Relaxed structures from a DFT study of Si (Fd-3m) with In on 1.56% of the Si sites (7.7×10²⁰ cm⁻³); periodic array of neutral dopants, at the undoped r2SCAN lattice

They can include metastable forms, forms that only their symmetry keeps from distorting, and reference structures, such as a clean host or a free molecule. Many lattices were held, and may come from another functional.

A doped cell (1 In and 63 Si atoms), relaxed in r2SCAN on the undoped crystal's lattice:
64
Lattice="10.8887 0 0 0 10.8887 0 0 0 10.8887" pbc="T T T"
Si 0.657 0.69 0.704
Si 6.148 0.672 0.704
Si 3.394 3.426 0.704
Si 8.846 3.401 0.678
Si 0.683 6.126 0.678
Si 6.123 6.124 0.678
Si 3.412 8.824 0.704
Si 8.848 8.849 0.678
Si 4.761 2.039 2.038
Si 7.484 4.762 2.04
Si 10.21 7.488 2.04
Si 2.045 10.211 2.038
Si 10.193 2.04 2.057
Si 2.043 4.779 2.057
Si 4.763 7.471 2.057
Si 7.501 10.209 2.057
Si 3.403 0.681 3.403
Si 8.847 0.681 3.403
Si 0.683 3.401 3.404
Si 6.123 3.401 3.402
Si 3.403 6.125 3.403
Si 8.847 6.125 3.403
Si 0.683 8.849 3.402
Si 6.123 8.849 3.404
Si 7.501 2.04 4.749
Si 4.763 4.779 4.749
Si 2.043 7.471 4.749
Si 10.193 10.209 4.749
Si 2.045 2.039 4.768
Si 10.21 4.762 4.766
Si 7.484 7.488 4.766
Si 4.761 10.211 4.768
Si 0.657 0.672 6.102
Si 6.148 0.69 6.102
Si 3.412 3.426 6.102
Si 8.848 3.401 6.127
Si 0.683 6.124 6.127
Si 6.123 6.126 6.127
Si 3.394 8.824 6.102
Si 8.846 8.849 6.127
Si 4.856 2.134 7.393
Si 1.949 10.116 7.393
Si 10.212 2.039 7.489
Si 2.045 4.76 7.489
Si 7.501 4.779 7.487
Si 4.761 7.49 7.489
Si 10.193 7.471 7.487
Si 7.482 10.211 7.489
In 3.403 0.681 8.847
Si 8.847 0.681 8.847
Si 6.148 3.426 8.838
Si 3.403 6.125 8.847
Si 8.847 6.125 8.847
Si 0.657 8.824 8.838
Si 0.657 3.426 8.856
Si 6.148 8.824 8.856
Si 7.482 2.039 10.205
Si 4.761 4.76 10.205
Si 10.193 4.779 10.207
Si 2.045 7.49 10.205
Si 7.501 7.471 10.207
Si 10.212 10.211 10.205
Si 1.949 2.134 10.301
Si 4.856 10.116 10.301
